Hexagonal Al2AsP from first principles

Al2AsP was built from Al2NP (P-6m2; itself made from BN by substitution) by replacing N by As.

How was it computed?
Structure relaxed by PBE+D3(BJ) in the program VASP.

Computing times, on virtual CPUs of a shared server
Method | k-points | One run
PBE+D3(BJ) (VASP) | 12×12×5 | not given
r2SCAN+D3(BJ) (GPAW) | 12×12×5 | 5.5 min on 2 CPUs
One run is the wall time to compute the 4-atom cell from scratch, at fixed geometry with those k-points, plus any analysis of its bands, orbitals and charges, which differs between methods.

A machine-learned potential finds that this structure, once disturbed, distorts and gains at least 510 meV per atom. The density of states is a broadened average over interpolated bands, and can be 20% or more from the value at the Fermi level itself. The orbitals' densities at the program's own Fermi level add up to more than the PBE+D3(BJ) density of states. Two such values in three are over 10% too low, and some by half. The formation energy's elemental references include orthorhombic P.

What does the calculation predict?
Formation energy (eV/atom): PBE+D3(BJ) gives 0.089
Volume per atom (Å³): PBE+D3(BJ) gives 24.28
Density of states at E_F (states/eV per atom): PBE+D3(BJ) gives 0.07
Highest phonon at Γ (cm⁻¹): PBE+D3(BJ) gives 491

It has no band gap in PBE+D3(BJ), and the states at the Fermi level are mainly P p and As p.

What is known of its stability?
At 0 K, PBE+D3(BJ) finds it unstable, with imaginary vibration at the zone centre (down to 150i cm⁻¹). In PBE+D3(BJ) it is unstable against its elements.

Where are the atoms?
The crystal is hexagonal (P-6m2). Its primitive cell in POSCAR format:
Al2AsP
1.0
4.0015 0 0
-2.0007 3.4654 0
0 0 7.0031
As Al P
1 2 1
Direct
0.3333 0.6667 0.5
0 0 0.5
0 0 0
0.6667 0.3333 0